Ti2RuNiSi2 (R-3m)

Ti2RuNiSi2 was built from Hf2RuNiSi2 (R-3m; itself made from CoSi2 by substitution) by replacing Hf by Ti.

How was it computed?
Structure relaxed by LDA in the program VASP. Relaxed separately: the machine-learned potential PET-OMat-S.

Computing times, on virtual CPUs of a shared server
Method | k-points | One run
LDA (VASP) | 11×11×11 | 3.2 min on 1 CPU
PET-OMat-S | n/a | under 1 s on 1 CPU
One run is the wall time to compute the 6-atom cell from scratch, at fixed geometry with those k-points, plus any analysis of its bands, orbitals and charges, which differs between methods.

The density of states is a broadened average over interpolated bands, and can be 20% or more from the value at the Fermi level itself. The properties listed below are for a state with no moment on Ni.

Where are the atoms?
{"space_group": "R-3m (No. 166, hexagonal axes)", "abc_angstrom": [3.823, 3.823, 21.029], "angles": [90, 90, 120], "sites": [["Si", "6c", 0, 0, 0.1262], ["Ni", "3b", 0, 0, 0.5], ["Ru", "3a", 0, 0, 0], ["Ti", "6c", 0, 0, 0.3833]]}

What does the calculation predict?
Property | LDA | PET-OMat-S
Formation energy (eV/atom) | −0.436 | −0.366
Volume per atom (Å³) | 14.79 | 15.54
Bulk modulus (GPa) | n/a | 143
Density of states at E_F (states/eV per atom) | 0.60 | n/a

It has no band gap in LDA, and the states at the Fermi level are mainly Ti d.

What is known of its stability?
At 0 K, PET-OMat-S finds no imaginary vibration in a supercell of 24 atoms.